Relaxed structures: Ni2AgCuIn8

In Ni2AgCuIn8, every Ag atom was replaced by Co, Pd, Au or Bi. Each began in the structure of Ni2AgCuIn8, and the atoms and the lattice relaxed within its symmetry.

Ni2AgCuIn8 (P422), relaxed in PBEsol (our DFT code):
{"group": "P422", "cell": {"a": 6.568, "c": 5.345}, "sites": [["Ag", "1a", 0, 0, 0], ["Cu", "1b", 0, 0, 0.5], ["In", "8p", 0.1747, 0.3491, 0.254], ["Ni", "1c", 0.5, 0.5, 0], ["Ni", "1d", 0.5, 0.5, 0.5]]}

Ni2AgCuIn8 (P422), relaxed in optPBE-vdW (VASP):
{"group": "P422", "cell": {"a": 6.692, "c": 5.59}, "sites": [["Ag", "1a", 0, 0, 0], ["Cu", "1b", 0, 0, 0.5], ["In", "8p", 0.1757, 0.3503, 0.2541], ["Ni", "1c", 0.5, 0.5, 0], ["Ni", "1d", 0.5, 0.5, 0.5]]}

Ni2AgCuIn8 (P422), relaxed in r2SCAN+rVV10 (our DFT code):
{"group": "P422", "cell": {"a": 6.618, "c": 5.28}, "sites": [["Ag", "1a", 0, 0, 0], ["Cu", "1b", 0, 0, 0.5], ["In", "8p", 0.1747, 0.3506, 0.2538], ["Ni", "1c", 0.5, 0.5, 0], ["Ni", "1d", 0.5, 0.5, 0.5]]}

Ni2AgCuIn8 (P422), relaxed in HSE06 (our DFT code):
{"group": "P422", "cell": {"a": 6.547, "c": 5.59}, "sites": [["Ag", "1a", 0, 0, 0], ["Cu", "1b", 0, 0, 0.5], ["In", "8p", 0.1804, 0.3474, 0.254], ["Ni", "1c", 0.5, 0.5, 0], ["Ni", "1d", 0.5, 0.5, 0.5]]}

Ni2AgCuIn8 (P422), relaxed in HSE12+SOC (our DFT code):
{"group": "P422", "cell": {"a": 6.523, "c": 5.599}, "sites": [["Ag", "1a", 0, 0, 0], ["Cu", "1b", 0, 0, 0.5], ["In", "8p", 0.1819, 0.3465, 0.2539], ["Ni", "1c", 0.5, 0.5, 0], ["Ni", "1d", 0.5, 0.5, 0.5]]}

Ni2AgCuIn8 (P422), relaxed in vdW-DF2 (SIESTA):
{"group": "P422", "cell": {"a": 7.011, "c": 5.831}, "sites": [["Ag", "1a", 0, 0, 0], ["Cu", "1b", 0, 0, 0.5], ["In", "8p", 0.1768, 0.3513, 0.2541], ["Ni", "1c", 0.5, 0.5, 0], ["Ni", "1d", 0.5, 0.5, 0.5]]}

Ni2CoCuIn8 (P422), relaxed in PBEsol (our DFT code):
{"group": "P422", "cell": {"a": 6.378, "c": 5.376}, "sites": [["Co", "1a", 0, 0, 0], ["Cu", "1b", 0, 0, 0.5], ["In", "8p", 0.1745, 0.3293, 0.2458], ["Ni", "1c", 0.5, 0.5, 0], ["Ni", "1d", 0.5, 0.5, 0.5]]}

Ni2CoCuIn8 (P422), relaxed in optPBE-vdW (VASP):
{"group": "P422", "cell": {"a": 6.528, "c": 5.523}, "sites": [["Co", "1a", 0, 0, 0], ["Cu", "1b", 0, 0, 0.5], ["In", "8p", 0.1742, 0.3298, 0.2454], ["Ni", "1c", 0.5, 0.5, 0], ["Ni", "1d", 0.5, 0.5, 0.5]]}

Ni2CoCuIn8 (P422), relaxed in r2SCAN+rVV10 (our DFT code):
{"group": "P422", "cell": {"a": 6.375, "c": 5.407}, "sites": [["Co", "1a", 0, 0, 0], ["Cu", "1b", 0, 0, 0.5], ["In", "8p", 0.1764, 0.3275, 0.2457], ["Ni", "1c", 0.5, 0.5, 0], ["Ni", "1d", 0.5, 0.5, 0.5]]}

Ni2CoCuIn8 (P422), relaxed in HSE06 (our DFT code):
{"group": "P422", "cell": {"a": 6.388, "c": 5.513}, "sites": [["Co", "1a", 0, 0, 0], ["Cu", "1b", 0, 0, 0.5], ["In", "8p", 0.181, 0.3231, 0.2445], ["Ni", "1c", 0.5, 0.5, 0], ["Ni", "1d", 0.5, 0.5, 0.5]]}

Ni2CoCuIn8 (P422), relaxed in vdW-DF2 (SIESTA):
{"group": "P422", "cell": {"a": 6.814, "c": 5.723}, "sites": [["Co", "1a", 0, 0, 0], ["Cu", "1b", 0, 0, 0.5], ["In", "8p", 0.1743, 0.3304, 0.2452], ["Ni", "1c", 0.5, 0.5, 0], ["Ni", "1d", 0.5, 0.5, 0.5]]}

Ni2PdCuIn8 (P422), relaxed in PBEsol (our DFT code):
{"group": "P422", "cell": {"a": 6.5, "c": 5.325}, "sites": [["Cu", "1b", 0, 0, 0.5], ["In", "8p", 0.1731, 0.3421, 0.2506], ["Ni", "1c", 0.5, 0.5, 0], ["Ni", "1d", 0.5, 0.5, 0.5], ["Pd", "1a", 0, 0, 0]]}

Ni2PdCuIn8 (P422), relaxed in optPBE-vdW (VASP):
{"group": "P422", "cell": {"a": 6.607, "c": 5.572}, "sites": [["Cu", "1b", 0, 0, 0.5], ["In", "8p", 0.1746, 0.3412, 0.2503], ["Ni", "1c", 0.5, 0.5, 0], ["Ni", "1d", 0.5, 0.5, 0.5], ["Pd", "1a", 0, 0, 0]]}

Ni2PdCuIn8 (P422), relaxed in r2SCAN+rVV10 (our DFT code):
{"group": "P422", "cell": {"a": 6.514, "c": 5.321}, "sites": [["Cu", "1b", 0, 0, 0.5], ["In", "8p", 0.1734, 0.3424, 0.2508], ["Ni", "1c", 0.5, 0.5, 0], ["Ni", "1d", 0.5, 0.5, 0.5], ["Pd", "1a", 0, 0, 0]]}

Ni2PdCuIn8 (P422), relaxed in HSE06 (our DFT code):
{"group": "P422", "cell": {"a": 6.452, "c": 5.601}, "sites": [["Cu", "1b", 0, 0, 0.5], ["In", "8p", 0.1815, 0.3357, 0.2498], ["Ni", "1c", 0.5, 0.5, 0], ["Ni", "1d", 0.5, 0.5, 0.5], ["Pd", "1a", 0, 0, 0]]}

Ni2PdCuIn8 (P422), relaxed in HSE12+SOC (our DFT code):
{"group": "P422", "cell": {"a": 6.433, "c": 5.603}, "sites": [["Cu", "1b", 0, 0, 0.5], ["In", "8p", 0.1831, 0.3348, 0.2496], ["Ni", "1c", 0.5, 0.5, 0], ["Ni", "1d", 0.5, 0.5, 0.5], ["Pd", "1a", 0, 0, 0]]}

Ni2PdCuIn8 (P422), relaxed in vdW-DF2 (SIESTA):
{"group": "P422", "cell": {"a": 6.916, "c": 5.784}, "sites": [["Cu", "1b", 0, 0, 0.5], ["In", "8p", 0.175, 0.3422, 0.2505], ["Ni", "1c", 0.5, 0.5, 0], ["Ni", "1d", 0.5, 0.5, 0.5], ["Pd", "1a", 0, 0, 0]]}

Ni2AuCuIn8 (P422), relaxed in PBEsol (our DFT code):
{"group": "P422", "cell": {"a": 6.623, "c": 5.238}, "sites": [["Au", "1a", 0, 0, 0], ["Cu", "1b", 0, 0, 0.5], ["In", "8p", 0.1733, 0.3515, 0.2526], ["Ni", "1c", 0.5, 0.5, 0], ["Ni", "1d", 0.5, 0.5, 0.5]]}

Ni2AuCuIn8 (P422), relaxed in optPBE-vdW (VASP):
{"group": "P422", "cell": {"a": 6.713, "c": 5.532}, "sites": [["Au", "1a", 0, 0, 0], ["Cu", "1b", 0, 0, 0.5], ["In", "8p", 0.1742, 0.3517, 0.253], ["Ni", "1c", 0.5, 0.5, 0], ["Ni", "1d", 0.5, 0.5, 0.5]]}

Ni2AuCuIn8 (P422), relaxed in r2SCAN+rVV10 (our DFT code):
{"group": "P422", "cell": {"a": 6.638, "c": 5.23}, "sites": [["Au", "1a", 0, 0, 0], ["Cu", "1b", 0, 0, 0.5], ["In", "8p", 0.1737, 0.352, 0.2525], ["Ni", "1c", 0.5, 0.5, 0], ["Ni", "1d", 0.5, 0.5, 0.5]]}

Ni2AuCuIn8 (P422), relaxed in HSE06 (our DFT code):
{"group": "P422", "cell": {"a": 6.585, "c": 5.482}, "sites": [["Au", "1a", 0, 0, 0], ["Cu", "1b", 0, 0, 0.5], ["In", "8p", 0.1768, 0.3504, 0.2525], ["Ni", "1c", 0.5, 0.5, 0], ["Ni", "1d", 0.5, 0.5, 0.5]]}

Ni2AuCuIn8 (P422), relaxed in HSE12+SOC (our DFT code):
{"group": "P422", "cell": {"a": 6.556, "c": 5.486}, "sites": [["Au", "1a", 0, 0, 0], ["Cu", "1b", 0, 0, 0.5], ["In", "8p", 0.1774, 0.3498, 0.252], ["Ni", "1c", 0.5, 0.5, 0], ["Ni", "1d", 0.5, 0.5, 0.5]]}

Ni2AuCuIn8 (P422), relaxed in vdW-DF2 (SIESTA):
{"group": "P422", "cell": {"a": 7.011, "c": 5.779}, "sites": [["Au", "1a", 0, 0, 0], ["Cu", "1b", 0, 0, 0.5], ["In", "8p", 0.1748, 0.3518, 0.2531], ["Ni", "1c", 0.5, 0.5, 0], ["Ni", "1d", 0.5, 0.5, 0.5]]}

Ni2BiCuIn8 (P422), unstable to distortion according to a learned potential, relaxed in PBEsol (our DFT code):
{"group": "P422", "cell": {"a": 6.768, "c": 5.506}, "sites": [["Bi", "1a", 0, 0, 0], ["Cu", "1b", 0, 0, 0.5], ["In", "8p", 0.1818, 0.3758, 0.2593], ["Ni", "1c", 0.5, 0.5, 0], ["Ni", "1d", 0.5, 0.5, 0.5]]}

Ni2BiCuIn8 (P422), unstable to distortion according to a learned potential, relaxed in optPBE-vdW (VASP):
{"group": "P422", "cell": {"a": 6.951, "c": 5.669}, "sites": [["Bi", "1a", 0, 0, 0], ["Cu", "1b", 0, 0, 0.5], ["In", "8p", 0.182, 0.3766, 0.2587], ["Ni", "1c", 0.5, 0.5, 0], ["Ni", "1d", 0.5, 0.5, 0.5]]}

Ni2BiCuIn8 (P422), unstable to distortion according to a learned potential, relaxed in r2SCAN+rVV10 (our DFT code):
{"group": "P422", "cell": {"a": 6.777, "c": 5.528}, "sites": [["Bi", "1a", 0, 0, 0], ["Cu", "1b", 0, 0, 0.5], ["In", "8p", 0.1825, 0.378, 0.2588], ["Ni", "1c", 0.5, 0.5, 0], ["Ni", "1d", 0.5, 0.5, 0.5]]}

Ni2BiCuIn8 (P422), unstable to distortion according to a learned potential, relaxed in HSE06 (our DFT code):
{"group": "P422", "cell": {"a": 6.825, "c": 5.591}, "sites": [["Bi", "1a", 0, 0, 0], ["Cu", "1b", 0, 0, 0.5], ["In", "8p", 0.184, 0.3797, 0.2573], ["Ni", "1c", 0.5, 0.5, 0], ["Ni", "1d", 0.5, 0.5, 0.5]]}

Ni2BiCuIn8 (P422), unstable to distortion according to a learned potential, relaxed in vdW-DF2 (SIESTA):
{"group": "P422", "cell": {"a": 7.435, "c": 5.813}, "sites": [["Bi", "1a", 0, 0, 0], ["Cu", "1b", 0, 0, 0.5], ["In", "8p", 0.1833, 0.3764, 0.256], ["Ni", "1c", 0.5, 0.5, 0], ["Ni", "1d", 0.5, 0.5, 0.5]]}

Ni2CoCuIn8 (P422), held on the lattice of Ni2AgCuIn8, relaxed in r2SCAN (our DFT code):
{"group": "P422", "cell": {"a": 6.644, "c": 5.336}, "sites": [["Co", "1a", 0, 0, 0], ["Cu", "1b", 0, 0, 0.5], ["In", "8p", 0.1756, 0.3292, 0.2453], ["Ni", "1c", 0.5, 0.5, 0], ["Ni", "1d", 0.5, 0.5, 0.5]]}

Ni2CoCuIn8 (P422), held on the lattice of Ni2AgCuIn8, relaxed in PBEsol (our DFT code):
{"group": "P422", "cell": {"a": 6.568, "c": 5.345}, "sites": [["Co", "1a", 0, 0, 0], ["Cu", "1b", 0, 0, 0.5], ["In", "8p", 0.1747, 0.3297, 0.2455], ["Ni", "1c", 0.5, 0.5, 0], ["Ni", "1d", 0.5, 0.5, 0.5]]}

Ni2CoCuIn8 (P422), held on the lattice of Ni2AgCuIn8, relaxed in optPBE-vdW (VASP):
{"group": "P422", "cell": {"a": 6.691, "c": 5.59}, "sites": [["Co", "1a", 0, 0, 0], ["Cu", "1b", 0, 0, 0.5], ["In", "8p", 0.177, 0.3276, 0.245], ["Ni", "1c", 0.5, 0.5, 0], ["Ni", "1d", 0.5, 0.5, 0.5]]}

Ni2CoCuIn8 (P422), held on the lattice of Ni2AgCuIn8, relaxed in r2SCAN+rVV10 (our DFT code):
{"group": "P422", "cell": {"a": 6.617, "c": 5.282}, "sites": [["Co", "1a", 0, 0, 0], ["Cu", "1b", 0, 0, 0.5], ["In", "8p", 0.1736, 0.3312, 0.2455], ["Ni", "1c", 0.5, 0.5, 0], ["Ni", "1d", 0.5, 0.5, 0.5]]}

Ni2CoCuIn8 (P422), held on the lattice of Ni2AgCuIn8, relaxed in HSE06 (our DFT code):
{"group": "P422", "cell": {"a": 6.549, "c": 5.585}, "sites": [["Co", "1a", 0, 0, 0], ["Cu", "1b", 0, 0, 0.5], ["In", "8p", 0.1855, 0.3191, 0.2441], ["Ni", "1c", 0.5, 0.5, 0], ["Ni", "1d", 0.5, 0.5, 0.5]]}

Ni2CoCuIn8 (P422), held on the lattice of Ni2AgCuIn8, relaxed in vdW-DF2 (SIESTA):
{"group": "P422", "cell": {"a": 7.01, "c": 5.832}, "sites": [["Co", "1a", 0, 0, 0], ["Cu", "1b", 0, 0, 0.5], ["In", "8p", 0.1794, 0.3259, 0.2454], ["Ni", "1c", 0.5, 0.5, 0], ["Ni", "1d", 0.5, 0.5, 0.5]]}
